Relaxed structures from a DFT study of Ta on Zr's site in HfZrO4 (Cmmm)

They can include metastable forms and reference structures, such as a clean host or a free molecule. Learned potentials proposed many of the starting structures, and made any amorphous part.

A periodic cell (Hf24O96TaZr23, charge -2, atomic moments summing to 0.8 μB), relaxed in r2SCAN:
144
Lattice="-13.71 0 0 -6.855 -6.8707 9.7154 -6.855 6.8707 9.7154" pbc="T T T"
Hf -13.687 0.005 0.019
Hf -6.879 0.004 0.018
O -11.645 -0.002 0.079
O -8.921 -0.004 0.079
Zr -3.428 -0.011 1.602
Ta -10.283 -0.123 1.82
O -11.8 0.197 3.132
O -8.767 0.2 3.141
O -15.831 -0.01 3.24
Hf -13.774 0.03 3.245
Hf -6.793 0.031 3.243
O -4.736 -0.009 3.239
Zr -10.284 -0.088 4.634
O -10.285 2.11 4.84
Zr -13.701 -3.426 4.858
Zr -6.868 -3.426 4.859
O -17.138 -2.134 4.865
O -13.723 -1.321 4.854
O -6.843 -1.322 4.854
Zr -17.139 -0.014 4.874
O -13.786 1.339 4.878
O -6.778 1.339 4.878
O -3.428 2.105 4.857
O -10.281 -2.119 5.034
Hf -10.284 3.39 6.441
Hf -17.139 -3.46 6.498
O -12.374 -3.474 6.487
Hf -10.284 -3.539 6.467
O -8.192 -3.474 6.487
O -15.057 -3.433 6.474
O -5.51 -3.434 6.474
O -15.796 -0.036 6.49
Hf -13.683 0.003 6.476
O -11.657 0 6.459
O -8.91 0 6.458
Hf -6.884 0.003 6.475
O -4.771 -0.036 6.49
Hf -17.138 3.435 6.479
O -12.368 3.426 6.474
O -8.199 3.425 6.473
O -15.057 3.451 6.48
O -5.51 3.451 6.481
Zr -10.283 -0.038 7.987
O -17.138 2.072 8.046
O -13.718 -5.546 8.106
O -6.849 -5.546 8.105
O -17.138 -4.79 8.106
O -10.283 -4.793 8.143
Zr -13.716 -3.434 8.101
Zr -6.85 -3.433 8.101
O -17.139 -2.152 8.121
O -10.284 -2.139 8.088
O -13.723 -1.325 8.103
O -6.843 -1.326 8.103
Zr -17.139 -0.054 8.096
O -13.715 1.326 8.097
O -6.854 1.326 8.096
O -10.283 2.096 8.088
Zr -13.712 3.438 8.094
Zr -6.856 3.438 8.094
O -17.138 4.728 8.098
O -10.283 4.732 8.082
O -13.709 5.547 8.099
O -6.857 5.546 8.099
O -19.222 -3.459 9.727
O -15.054 -3.457 9.727
O -12.364 -3.409 9.707
Hf -10.283 -3.429 9.705
O -8.203 -3.409 9.706
O -18.488 0.013 9.725
O -15.788 0.012 9.725
Hf -13.696 0.006 9.715
O -11.627 -0.006 9.7
O -8.94 -0.006 9.701
Hf -6.871 0.006 9.715
Hf -17.138 3.316 9.713
O -19.228 3.399 9.712
O -15.049 3.402 9.713
O -12.364 3.433 9.713
Hf -10.283 3.414 9.697
O -8.203 3.434 9.714
O -11.625 6.836 9.702
O -8.941 6.835 9.702
Hf -17.138 -3.512 9.759
O -17.145 4.796 11.106
O -20.687 -5.527 11.312
O -13.591 -5.528 11.311
O -10.283 -4.761 11.332
Zr -20.575 -3.437 11.334
Zr -13.702 -3.437 11.334
O -17.139 -2.131 11.328
O -10.283 -2.118 11.341
O -20.578 -1.319 11.333
O -13.698 -1.319 11.333
Zr -17.138 0.027 11.343
Zr -10.283 -0.006 11.31
O -20.57 1.328 11.344
O -13.707 1.328 11.344
O -10.283 2.104 11.333
Zr -20.566 3.448 11.334
Zr -13.708 3.447 11.335
O -10.284 4.739 11.334
O -20.607 5.546 11.339
O -13.669 5.547 11.34
O -17.137 -4.817 11.355
O -17.138 2.129 11.379
O -19.212 3.529 12.947
O -15.064 3.53 12.945
Hf -17.138 3.731 12.934
Hf -17.138 -3.469 12.954
O -21.916 -3.421 12.959
O -19.232 -3.436 12.951
O -15.045 -3.435 12.951
O -12.36 -3.421 12.959
Hf -10.283 -3.448 12.952
O -22.652 -0.003 12.961
Hf -20.577 -0.001 12.956
O -18.492 -0.018 12.952
O -15.784 -0.019 12.953
Hf -13.699 -0.001 12.957
O -11.624 -0.002 12.961
O -21.91 3.414 12.959
O -12.366 3.414 12.96
Hf -10.283 3.426 12.957
O -17.137 2.129 14.522
Zr -20.565 -3.431 14.575
Zr -13.71 -3.431 14.575
O -17.138 -2.114 14.57
O -10.284 -2.119 14.569
O -20.576 -1.318 14.582
O -13.699 -1.318 14.582
Zr -23.993 -0.008 14.611
Zr -17.139 0.037 14.564
O -20.568 1.328 14.571
O -13.71 1.328 14.571
O -23.993 2.1 14.582
O -22.652 -0.01 16.229
Hf -20.58 0.006 16.204
O -18.49 0.014 16.185
O -15.786 0.013 16.185
Hf -13.697 0.006 16.204
O -11.624 -0.009 16.229
Zr -17.138 -0.039 17.813
Zr -23.994 -0.053 17.939

A periodic cell (Hf24O96TaZr23, atomic moments summing to 0.8 μB), relaxed in r2SCAN:
144
Lattice="-13.71 0 0 -6.855 -6.8707 9.7154 -6.855 6.8707 9.7154" pbc="T T T"
O -11.643 0 0.039
O -8.922 0 0.04
Hf -6.85 0 0.004
Hf -0.004 0 0.005
Ta -10.282 0 1.62
Zr -3.427 0 1.62
O -15.797 0 3.244
Hf -13.714 0 3.235
O -11.643 0 3.201
O -8.922 0 3.201
Hf -6.851 0 3.235
O -4.767 0 3.243
Zr -10.282 0 4.806
Zr -13.708 -3.434 4.858
Zr -6.856 -3.434 4.858
O -17.137 -2.116 4.862
O -10.282 -2.112 4.85
O -13.71 -1.324 4.858
O -6.854 -1.324 4.858
Zr -17.137 0 4.861
O -13.71 1.323 4.858
O -6.854 1.323 4.858
O -17.137 2.115 4.862
O -10.282 2.111 4.85
Zr -13.708 3.434 4.858
Zr -6.856 3.434 4.858
Hf -17.137 -3.439 6.477
O -15.056 -3.435 6.477
O -12.363 -3.436 6.478
Hf -10.282 -3.432 6.478
O -8.201 -3.436 6.478
O -5.508 -3.436 6.477
O -15.79 0 6.485
Hf -13.702 0 6.477
O -11.627 0 6.463
O -8.938 0 6.463
Hf -6.862 0 6.477
O -4.774 0 6.485
Hf -17.137 3.439 6.477
O -15.056 3.435 6.477
O -12.364 3.435 6.478
Hf -10.282 3.432 6.478
O -8.201 3.436 6.478
O -5.508 3.435 6.477
O -13.71 -5.547 8.098
O -6.855 -5.548 8.098
O -17.137 -4.759 8.105
O -10.282 -4.755 8.093
Zr -13.711 -3.436 8.097
Zr -6.853 -3.437 8.097
O -17.137 -2.121 8.11
O -10.282 -2.114 8.093
O -13.71 -1.325 8.098
O -6.854 -1.325 8.098
Zr -17.137 0 8.099
Zr -10.282 0 8.075
O -13.711 1.324 8.098
O -6.854 1.324 8.098
O -17.137 2.121 8.11
O -10.282 2.114 8.093
Zr -13.711 3.436 8.097
Zr -6.853 3.436 8.097
O -17.137 4.759 8.105
O -10.282 4.755 8.093
O -13.71 5.547 8.098
O -6.854 5.547 8.098
O -19.214 -3.448 9.722
Hf -17.137 -3.441 9.708
O -15.06 -3.448 9.721
O -12.364 -3.433 9.714
Hf -10.282 -3.433 9.716
O -8.201 -3.433 9.713
O -18.482 0 9.721
O -15.792 0 9.721
Hf -13.704 0 9.716
O -11.626 0 9.711
O -8.938 0 9.711
Hf -6.86 0 9.716
O -19.214 3.448 9.722
Hf -17.137 3.44 9.708
O -15.06 3.448 9.722
O -12.364 3.433 9.714
Hf -10.282 3.433 9.715
O -8.201 3.433 9.714
O -20.586 -5.546 11.336
O -13.689 -5.546 11.335
O -17.137 -4.844 11.336
O -10.282 -4.755 11.335
Zr -20.569 -3.437 11.335
Zr -13.705 -3.437 11.335
O -17.137 -2.137 11.335
O -10.282 -2.113 11.335
O -20.567 -1.324 11.335
O -13.707 -1.324 11.335
Zr -17.137 0 11.336
Zr -10.282 0 11.336
O -20.567 1.324 11.335
O -13.708 1.324 11.335
O -17.137 2.137 11.335
O -10.282 2.113 11.335
Zr -20.569 3.437 11.335
Zr -13.705 3.437 11.335
O -17.137 4.844 11.336
O -10.282 4.755 11.335
O -20.585 5.546 11.336
O -13.689 5.546 11.335
O -19.214 -3.448 12.949
O -15.06 -3.448 12.949
O -19.214 3.448 12.949
O -15.06 3.448 12.949
O -21.911 -3.433 12.957
Hf -17.137 -3.44 12.963
O -12.364 -3.433 12.957
Hf -10.282 -3.433 12.955
O -22.648 0 12.959
Hf -20.57 0 12.954
O -18.482 0 12.95
O -15.792 0 12.95
Hf -13.705 0 12.954
O -11.627 0 12.959
O -21.911 3.433 12.957
Hf -17.137 3.44 12.963
O -12.364 3.433 12.957
Hf -10.282 3.433 12.955
O -23.992 -2.114 14.578
O -17.137 -2.121 14.561
O -20.563 -1.324 14.573
O -13.71 -1.324 14.573
Zr -23.992 0 14.595
Zr -17.137 0 14.573
O -20.564 1.324 14.573
O -13.711 1.324 14.573
O -23.992 2.114 14.578
O -17.137 2.121 14.561
O -22.648 0 16.207
Hf -20.573 0 16.194
O -18.484 0 16.186
O -15.79 0 16.186
Hf -13.702 0 16.194
O -11.626 0 16.206
Zr -17.137 0 17.809
Zr -23.992 0 17.866
O -18.478 0 19.427
O -15.797 0 19.427

A periodic cell (Hf12O48TaZr11, charge +1), relaxed in HSE06:
72
Lattice="6.855 -6.8707 0 -6.855 -6.8707 0 0 0 -9.7154" pbc="T T T"
Hf 0.015 -6.869 -9.708
Hf 6.838 -6.868 -9.712
O -4.727 -6.87 -9.616
O -2.125 -6.872 -9.618
O -0.013 -12.413 -8.1
Zr 0 -10.306 -8.1
O 3.428 -8.999 -8.099
O -3.426 -8.89 -8.101
O 0.015 -8.2 -8.099
Ta -3.431 -6.88 -8.1
Zr 3.425 -6.876 -8.1
O 0.013 -5.542 -8.099
O -3.424 -4.85 -8.102
O 3.43 -4.747 -8.099
Zr 0.002 -3.431 -8.099
O -0.011 -1.328 -8.099
O -4.724 -6.87 -6.587
O -2.128 -6.871 -6.584
O -1.336 -10.298 -6.482
O 1.339 -10.317 -6.482
Hf 0.019 -6.87 -6.487
O 2.096 -6.87 -6.479
O 4.762 -6.872 -6.482
Hf 6.837 -6.869 -6.488
Hf -3.426 -3.443 -6.473
O -1.336 -3.444 -6.481
O 1.34 -3.429 -6.482
Hf 3.429 -3.443 -6.47
O 0.025 -12.418 -4.869
Zr 0.002 -10.306 -4.862
O -3.427 -8.962 -4.869
O 3.429 -8.987 -4.868
O -0.023 -8.195 -4.869
Zr -3.421 -6.875 -4.857
Zr 3.432 -6.877 -4.857
O -0.024 -5.547 -4.868
O -3.425 -4.783 -4.867
O 3.43 -4.759 -4.867
Zr 0.003 -3.435 -4.862
O 0.027 -1.324 -4.869
Hf -3.425 -10.302 -3.241
O -1.334 -10.314 -3.242
O 1.337 -10.298 -3.242
Hf -6.85 -6.872 -3.242
O -4.741 -6.872 -3.242
O -2.11 -6.873 -3.241
Hf 0.003 -6.872 -3.241
O 2.094 -6.873 -3.243
O 4.766 -6.874 -3.242
Hf -3.426 -3.441 -3.241
O -1.334 -3.427 -3.242
O 1.338 -3.445 -3.242
O 0.025 -12.418 -1.617
Zr 0.002 -10.305 -1.621
O -3.427 -8.963 -1.617
O 3.429 -8.986 -1.618
O -0.022 -8.195 -1.617
Zr -3.425 -6.874 -1.621
Zr 3.429 -6.877 -1.625
O -0.023 -5.547 -1.618
O -3.426 -4.784 -1.618
O 3.43 -4.759 -1.618
Zr 0.003 -3.435 -1.622
O 0.026 -1.324 -1.616
O -1.336 -10.298 -0.002
O 1.339 -10.317 -0.002
O 2.098 -6.871 -0.004
O 4.76 -6.873 -0.002
Hf -3.426 -3.443 -0.009
O -1.336 -3.443 -0.003
O 1.34 -3.428 -0.002
Hf 3.429 -3.441 -0.013

A periodic cell (Hf12O48TaZr11, net moment 1 μB), relaxed in HSE06:
72
Lattice="6.855 -6.8707 0 -6.855 -6.8707 0 0 0 -9.7154" pbc="T T T"
O -1.348 -10.299 -9.713
O 1.328 -10.327 -9.713
O -4.779 -6.877 -9.708
O -2.094 -6.877 -9.708
Hf -0.015 -6.877 -9.708
O 2.087 -6.877 -9.714
O 4.748 -6.877 -9.714
O -1.348 -3.456 -9.714
O 1.328 -3.428 -9.714
Hf -0.004 -0.007 -9.708
O -0.028 -12.414 -8.095
Zr -0.01 -10.313 -8.097
O 3.417 -9.006 -8.096
O -3.437 -8.9 -8.097
O 0.009 -8.212 -8.096
Ta -3.437 -6.878 -8.095
Zr 3.418 -6.878 -8.097
O 0.009 -5.542 -8.096
O -3.437 -4.855 -8.097
O 3.417 -4.748 -8.096
Zr -0.01 -3.442 -8.098
O -0.028 -1.341 -8.096
O -1.347 -10.298 -6.48
O 1.328 -10.328 -6.48
O -4.779 -6.877 -6.484
O -2.095 -6.877 -6.484
Hf -0.017 -6.878 -6.486
O 2.09 -6.877 -6.479
O 4.746 -6.878 -6.479
Hf -3.437 -3.452 -6.472
O -1.347 -3.457 -6.479
O 1.327 -3.427 -6.479
Hf 3.417 -3.432 -6.471
Hf -0.001 -0.007 -6.484
O -0.013 -12.417 -4.86
Zr -0.01 -10.313 -4.86
O -3.436 -8.983 -4.856
O 3.418 -8.993 -4.868
O -0.005 -8.208 -4.86
Zr -3.437 -6.877 -4.878
Zr 3.419 -6.878 -4.858
O -0.006 -5.547 -4.86
O -3.437 -4.772 -4.856
O 3.418 -4.762 -4.868
Zr -0.01 -3.442 -4.859
O -0.014 -1.338 -4.86
O -1.343 -10.313 -3.238
O 1.324 -10.312 -3.238
O -4.77 -6.877 -3.24
O -2.103 -6.877 -3.239
Hf -0.023 -6.877 -3.24
O 2.087 -6.877 -3.238
O 4.749 -6.878 -3.237
Hf -3.437 -3.447 -3.238
O -1.344 -3.442 -3.238
O 1.324 -3.443 -3.238
Hf 3.418 -3.437 -3.238
Hf 0.004 -0.007 -3.241
O -0.013 -12.418 -1.618
Zr -0.01 -10.313 -1.616
O -3.437 -8.982 -1.62
O 3.417 -8.993 -1.609
O -0.006 -8.207 -1.617
Zr -3.437 -6.877 -1.594
Zr 3.418 -6.878 -1.618
O -0.006 -5.547 -1.617
O -3.438 -4.772 -1.62
O 3.418 -4.762 -1.609
Zr -0.01 -3.442 -1.617
O -0.013 -1.336 -1.617
Hf -3.437 -3.45 -0.005
Hf 3.418 -3.434 -0.005

A periodic cell (Hf12O48TaZr11, charge -1, net moment 2 μB), relaxed in HSE06:
72
Lattice="6.855 -6.8707 0 -6.855 -6.8707 0 0 0 -9.7154" pbc="T T T"
Hf -3.425 -10.292 -9.713
Hf -0.014 -6.872 -9.711
Hf -3.425 -3.452 -9.713
O -0.015 -12.409 -8.102
Zr 0.002 -10.307 -8.1
O -3.426 -8.977 -8.1
O 3.429 -8.981 -8.1
O 0.019 -8.206 -8.097
Ta -3.426 -6.872 -8.1
Zr 3.429 -6.872 -8.1
O 0.019 -5.538 -8.097
O -3.426 -4.767 -8.1
O 3.429 -4.763 -8.1
Zr 0.002 -3.437 -8.1
O -0.015 -1.335 -8.102
Hf -3.427 -10.292 -6.487
O -1.328 -10.303 -6.478
O 1.333 -10.313 -6.48
Hf -6.838 -6.872 -6.488
O -4.774 -6.872 -6.468
Hf -0.011 -6.872 -6.476
O 2.104 -6.872 -6.479
O 4.763 -6.872 -6.482
Hf -3.427 -3.452 -6.486
O -1.327 -3.441 -6.478
O 1.332 -3.431 -6.479
O -2.046 -6.872 -6.426
O -0.004 -12.41 -4.864
Zr 0.002 -10.307 -4.86
O -3.429 -8.986 -4.859
O 3.435 -8.979 -4.865
O 0.022 -8.207 -4.853
Zr -3.407 -6.872 -4.897
Zr 3.428 -6.872 -4.861
O 0.022 -5.537 -4.853
O -3.43 -4.758 -4.859
O 3.435 -4.765 -4.865
Zr 0.002 -3.437 -4.859
O -0.004 -1.334 -4.865
O -1.334 -10.303 -3.244
O 1.337 -10.312 -3.24
Hf -6.835 -6.872 -3.246
O -4.768 -6.872 -3.248
O -2.084 -6.872 -3.237
Hf -0.017 -6.872 -3.237
O 2.096 -6.872 -3.241
O 4.762 -6.872 -3.243
Hf -3.426 -3.434 -3.242
O -1.334 -3.441 -3.243
O 1.337 -3.432 -3.24
Hf 3.429 -3.44 -3.241
O -0.019 -12.407 -1.631
Zr 0.001 -10.308 -1.623
O -3.422 -8.986 -1.625
O 3.423 -8.978 -1.618
O 0.007 -8.205 -1.619
Zr -3.445 -6.872 -1.588
Zr 3.431 -6.872 -1.623
O 0.008 -5.54 -1.619
O -3.423 -4.758 -1.625
O 3.423 -4.766 -1.618
Zr 0.001 -3.436 -1.624
O -0.019 -1.337 -1.631
O -4.806 -6.872 -0.059
O -1.33 -10.302 -0.004
O 1.331 -10.312 -0.006
Hf -6.84 -6.872 -0.008
O -2.078 -6.872 -0.017
O 2.095 -6.872 -0.002
O 4.754 -6.872 -0.004
O -1.33 -3.442 -0.004
O 1.331 -3.432 -0.006

A periodic cell (Hf12O48TaZr11, charge -2, net moment 1 μB), relaxed in HSE06:
72
Lattice="6.855 -6.8707 0 -6.855 -6.8707 0 0 0 -9.7154" pbc="T T T"
O 1.33 -10.339 -9.702
Hf -6.806 -6.865 -9.691
O -4.771 -6.882 -9.664
O -2.088 -6.884 -9.663
Hf -0.053 -6.865 -9.693
Hf -3.43 -3.54 -9.684
O -1.335 -3.466 -9.702
O -3.442 -8.949 -8.328
O -0.119 -12.392 -8.103
Zr -0.008 -10.303 -8.093
O 3.423 -9.017 -8.105
O 0.024 -8.203 -8.089
Zr 3.426 -6.847 -8.108
O 0.111 -5.521 -8.103
O -3.428 -4.83 -8.065
O 3.426 -4.755 -8.062
Zr 0.007 -3.43 -8.094
O -0.029 -1.334 -8.09
Ta -3.429 -7.005 -7.9
O -4.938 -6.679 -6.571
O -1.922 -6.671 -6.554
O 1.316 -10.329 -6.471
O -1.349 -10.205 -6.479
Hf -3.429 -9.995 -6.5
O 2.124 -6.905 -6.476
O 4.726 -6.907 -6.477
Hf 0.058 -6.848 -6.466
Hf 6.791 -6.849 -6.461
Hf -3.429 -3.466 -6.473
O -1.321 -3.457 -6.471
O 1.344 -3.335 -6.477
Zr -3.431 -6.968 -5.069
Zr -0.016 -10.298 -4.853
O -3.434 -4.781 -4.872
O 3.425 -4.757 -4.903
Zr 0.009 -3.429 -4.854
O -0.078 -12.396 -4.84
O 3.426 -9 -4.848
O -0.005 -8.199 -4.85
Zr 3.423 -6.842 -4.845
O 0.077 -5.525 -4.839
O 0.001 -1.329 -4.849
O -3.427 -8.986 -4.677
Hf -3.431 -3.51 -3.254
O -1.327 -10.332 -3.222
O 1.327 -10.319 -3.244
Hf -6.809 -6.866 -3.223
O -4.784 -6.883 -3.207
O -2.077 -6.884 -3.211
Hf -0.052 -6.866 -3.226
O 2.09 -6.897 -3.232
O 4.761 -6.897 -3.232
O -1.333 -3.451 -3.246
O 1.322 -3.46 -3.222
Hf 3.423 -3.544 -3.244
O 0.002 -12.41 -1.606
Zr 0.002 -10.305 -1.614
O -3.429 -9.044 -1.626
O 3.425 -9.047 -1.607
O 0.013 -8.208 -1.607
Zr -3.43 -6.961 -1.609
Zr 3.425 -6.972 -1.615
O -0.01 -5.54 -1.607
O 3.425 -4.851 -1.624
O -3.429 -4.813 -1.617
Zr -0.009 -3.435 -1.613
O -0.018 -1.338 -1.607
O -1.33 -10.316 -0.009
O 2.092 -6.896 -0.002
O 4.757 -6.897 -0.002
Hf 3.426 -3.554 -0.014
O 1.323 -3.451 -0.011

A periodic cell (Hf12O48TaZr11, charge -3), relaxed in HSE06:
72
Lattice="6.855 -6.8707 0 -6.855 -6.8707 0 0 0 -9.7154" pbc="T T T"
O 1.331 -10.349 -9.695
Hf -6.798 -6.866 -9.666
O -4.787 -6.86 -9.683
O -2.063 -6.864 -9.689
Hf -0.053 -6.865 -9.67
Hf -3.427 -3.534 -9.679
O -1.333 -3.475 -9.696
O -3.436 -8.94 -8.342
O -0.154 -12.385 -8.091
Zr -0.007 -10.31 -8.083
O 3.423 -9.013 -8.099
O 0.063 -8.216 -8.086
Zr 3.432 -6.843 -8.107
O 0.143 -5.518 -8.093
O -3.419 -4.816 -8.071
O 3.428 -4.754 -8.063
Zr 0.009 -3.431 -8.086
O -0.069 -1.349 -8.087
Ta -3.425 -6.999 -7.853
O -5.017 -6.738 -6.688
O -1.848 -6.737 -6.629
O 1.318 -10.349 -6.46
O -1.344 -10.195 -6.468
Hf -3.428 -9.969 -6.498
O 2.146 -6.907 -6.473
O 4.714 -6.914 -6.476
Hf -3.426 -3.481 -6.474
O -1.319 -3.475 -6.46
O 1.341 -3.328 -6.468
Hf 0.079 -6.858 -6.438
Hf 6.779 -6.859 -6.426
Zr -3.444 -6.955 -5.152
O -3.434 -4.77 -4.867
O 3.432 -4.761 -4.886
O -0.097 -12.39 -4.817
Zr -0.017 -10.3 -4.844
O 3.429 -9.003 -4.845
O 0.027 -8.209 -4.826
Zr 3.428 -6.84 -4.837
O 0.094 -5.522 -4.82
Zr 0.012 -3.432 -4.844
O -0.027 -1.341 -4.819
O -3.433 -8.975 -4.668
O -1.324 -10.318 -3.212
O 1.329 -10.329 -3.235
Hf -6.8 -6.867 -3.195
O -4.807 -6.86 -3.164
O -2.052 -6.864 -3.17
Hf -0.058 -6.867 -3.204
O 2.096 -6.895 -3.227
O 4.76 -6.898 -3.224
Hf -3.429 -3.507 -3.248
O -1.331 -3.462 -3.234
O 1.322 -3.453 -3.213
Hf 3.425 -3.527 -3.249
O -0.024 -12.404 -1.588
Zr 0.005 -10.306 -1.604
O -3.429 -9.04 -1.621
O 3.426 -9.04 -1.604
O 0.031 -8.214 -1.593
Zr -3.427 -6.962 -1.609
Zr 3.426 -6.963 -1.611
O 0.02 -5.534 -1.593
O -3.428 -4.798 -1.61
O 3.427 -4.843 -1.624
Zr -0.006 -3.437 -1.603
O -0.027 -1.343 -1.588
O -1.326 -10.309 -0.002
O 2.1 -6.894 -0.002
O 4.756 -6.894 -0.003
Hf 3.428 -3.546 -0.005
O 1.324 -3.447 -0.002

A periodic cell (Hf12O48TaZr11, charge -1), relaxed in HSE06:
72
Lattice="6.855 -6.8707 0 -6.855 -6.8707 0 0 0 -9.7154" pbc="T T T"
O -1.335 -10.304 -9.714
O 1.332 -10.326 -9.7
Hf -6.818 -6.867 -9.692
Hf -0.04 -6.868 -9.691
O 2.092 -6.898 -9.709
O 4.76 -6.9 -9.708
Hf -3.427 -3.507 -9.694
O -1.332 -3.454 -9.7
O 1.334 -3.432 -9.714
O -4.759 -6.908 -9.641
O -2.098 -6.906 -9.646
O -3.427 -8.943 -8.192
O -0.097 -12.394 -8.103
Zr -0.001 -10.304 -8.09
O 3.426 -9.018 -8.09
O 0.01 -8.2 -8.074
Zr 3.426 -6.879 -8.101
O 0.094 -5.524 -8.103
O -3.427 -4.834 -8.087
O 3.425 -4.758 -8.062
Zr 0.003 -3.433 -8.09
O -0.013 -1.329 -8.074
Ta -3.427 -6.961 -7.949
O -4.872 -6.636 -6.573
O -1.986 -6.636 -6.565
O 1.324 -10.324 -6.469
Hf -3.428 -10.201 -6.469
O -1.344 -10.246 -6.469
Hf 0.038 -6.85 -6.463
O 2.113 -6.888 -6.47
O 4.739 -6.886 -6.471
Hf 6.814 -6.85 -6.463
Hf -3.428 -3.48 -6.466
O -1.325 -3.454 -6.469
O 1.344 -3.373 -6.468
Zr -3.429 -6.955 -5.016
O 3.429 -9.005 -4.852
O -0.013 -8.199 -4.854
O -3.43 -4.784 -4.856
O 3.426 -4.769 -4.891
O 0.01 -1.329 -4.854
O -0.049 -12.399 -4.839
Zr -0.003 -10.3 -4.844
O -3.421 -9.013 -4.763
Zr 3.425 -6.881 -4.838
O 0.05 -5.529 -4.838
Zr -0.001 -3.431 -4.845
O -1.332 -10.329 -3.221
O 1.331 -10.312 -3.234
Hf -6.814 -6.867 -3.224
O -4.774 -6.902 -3.21
O -2.084 -6.899 -3.21
Hf -0.044 -6.866 -3.223
O 2.092 -6.892 -3.228
O 4.761 -6.889 -3.228
Hf -3.429 -3.498 -3.245
O 1.331 -3.455 -3.222
Hf 3.426 -3.509 -3.223
O -1.333 -3.443 -3.234
O 0.017 -12.412 -1.601
Zr 0.002 -10.302 -1.609
O -3.429 -9.027 -1.615
O 3.428 -9.031 -1.607
O 0.007 -8.207 -1.605
Zr -3.428 -6.925 -1.613
Zr 3.426 -6.949 -1.608
O -0.016 -5.54 -1.601
O -3.43 -4.806 -1.608
O 3.428 -4.818 -1.603
Zr -0.003 -3.432 -1.608
O -0.01 -1.336 -1.605
Hf 3.429 -3.502 -0.006

A periodic cell (Hf12O48TaZr11, charge +1), relaxed in DD-RSH-CAM:
72
Lattice="6.855 -6.8707 0 -6.855 -6.8707 0 0 0 -9.7154" pbc="T T T"
Hf 0.017 -6.869 -9.708
Hf 6.837 -6.87 -9.709
O -4.712 -6.872 -9.612
O -2.14 -6.873 -9.615
O -0.013 -12.414 -8.1
Zr 0.002 -10.306 -8.099
O 3.428 -9.003 -8.1
O -3.426 -8.884 -8.101
O 0.016 -8.198 -8.101
Ta -3.428 -6.878 -8.092
Zr 3.427 -6.875 -8.101
O 0.015 -5.545 -8.101
O -3.425 -4.857 -8.101
O 3.429 -4.74 -8.1
Zr 0 -3.435 -8.099
O -0.011 -1.329 -8.1
O -4.716 -6.872 -6.588
O -2.136 -6.873 -6.584
O -1.332 -10.297 -6.483
O 1.336 -10.317 -6.482
Hf 0.022 -6.87 -6.489
O 2.101 -6.871 -6.482
O 4.756 -6.872 -6.482
Hf 6.834 -6.87 -6.49
Hf -3.425 -3.444 -6.473
O -1.332 -3.445 -6.483
O 1.335 -3.428 -6.483
Hf 3.429 -3.439 -6.469
O 0.024 -12.421 -4.869
Zr 0.002 -10.307 -4.863
O -3.426 -8.962 -4.866
O 3.429 -8.99 -4.869
O -0.022 -8.192 -4.869
Zr -3.423 -6.873 -4.851
Zr 3.43 -6.875 -4.858
O -0.022 -5.55 -4.869
O -3.426 -4.782 -4.866
O 3.43 -4.754 -4.868
Zr 0.001 -3.436 -4.863
O 0.026 -1.322 -4.87
Hf -3.426 -10.303 -3.241
O -1.329 -10.314 -3.242
O 1.332 -10.299 -3.242
O -4.741 -6.872 -3.243
O -2.11 -6.874 -3.243
Hf 0.007 -6.871 -3.241
O 2.1 -6.873 -3.242
O 4.759 -6.873 -3.242
Hf -3.425 -3.441 -3.242
O -1.329 -3.427 -3.242
O 1.332 -3.443 -3.242
Hf 0 -0.001 -3.242
O 0.026 -12.422 -1.615
Zr 0.003 -10.306 -1.622
O -3.426 -8.962 -1.618
O 3.428 -8.991 -1.616
O -0.023 -8.192 -1.615
Zr -3.425 -6.871 -1.634
Zr 3.429 -6.876 -1.624
O -0.023 -5.55 -1.615
O -3.426 -4.782 -1.618
O 3.43 -4.754 -1.616
Zr 0.001 -3.436 -1.621
O 0.027 -1.321 -1.615
O -1.332 -10.297 -0.002
O 1.335 -10.317 -0.002
O 2.1 -6.871 -0.003
O 4.757 -6.872 -0.002
Hf -3.425 -3.443 -0.008
O -1.332 -3.445 -0.002
O 1.335 -3.427 -0.001
Hf 3.429 -3.439 -0.013

A periodic cell (Hf12O48TaZr11, net moment 1 μB), relaxed in DD-RSH-CAM:
72
Lattice="6.855 -6.8707 0 -6.855 -6.8707 0 0 0 -9.7154" pbc="T T T"
O -1.343 -10.3 -9.714
O 1.324 -10.326 -9.714
Hf -0.019 -6.877 -9.707
O 2.09 -6.877 -9.713
O 4.745 -6.877 -9.713
O -1.343 -3.455 -9.714
O 1.323 -3.429 -9.714
Hf 0 -0.007 -9.707
O -0.025 -12.416 -8.095
Zr -0.01 -10.313 -8.097
O 3.417 -9.01 -8.096
O -3.437 -8.902 -8.097
O 0.005 -8.21 -8.096
Ta -3.437 -6.878 -8.095
Zr 3.418 -6.878 -8.097
O 0.005 -5.545 -8.096
O -3.437 -4.853 -8.097
O 3.417 -4.745 -8.096
Zr -0.01 -3.442 -8.098
O -0.024 -1.338 -8.095
O -1.342 -10.299 -6.479
O 1.323 -10.327 -6.479
O -4.77 -6.877 -6.474
O -2.103 -6.877 -6.474
Hf -0.021 -6.878 -6.487
O 2.093 -6.877 -6.48
O 4.743 -6.878 -6.48
Hf -3.437 -3.454 -6.473
O -1.342 -3.456 -6.479
O 1.322 -3.428 -6.479
Hf 3.418 -3.43 -6.472
Hf 0.002 -0.007 -6.484
O -0.013 -12.419 -4.859
Zr -0.01 -10.313 -4.86
O -3.436 -8.985 -4.855
O 3.418 -8.996 -4.869
O -0.005 -8.205 -4.86
Zr -3.437 -6.877 -4.871
Zr 3.419 -6.878 -4.859
O -0.006 -5.55 -4.86
O -3.437 -4.77 -4.855
O 3.418 -4.758 -4.869
Zr -0.009 -3.442 -4.859
O -0.014 -1.336 -4.86
O -1.338 -10.313 -3.238
O 1.319 -10.312 -3.238
O -4.769 -6.877 -3.24
O -2.104 -6.877 -3.239
Hf -0.019 -6.877 -3.24
O 2.094 -6.877 -3.237
O 4.742 -6.878 -3.237
Hf -3.437 -3.446 -3.238
O -1.339 -3.442 -3.238
O 1.32 -3.443 -3.238
Hf 3.418 -3.438 -3.238
Hf 0.001 -0.007 -3.241
O -0.013 -12.421 -1.618
Zr -0.01 -10.313 -1.616
O -3.437 -8.984 -1.621
O 3.417 -8.996 -1.608
O -0.006 -8.205 -1.617
Zr -3.438 -6.877 -1.602
Zr 3.418 -6.877 -1.616
O -0.006 -5.55 -1.617
O -3.438 -4.77 -1.621
O 3.418 -4.759 -1.608
Zr -0.01 -3.441 -1.617
O -0.013 -1.334 -1.618
O -4.77 -6.877 -0.002
O -2.104 -6.877 -0.002
Hf -3.437 -3.453 -0.004
Hf 3.418 -3.432 -0.005
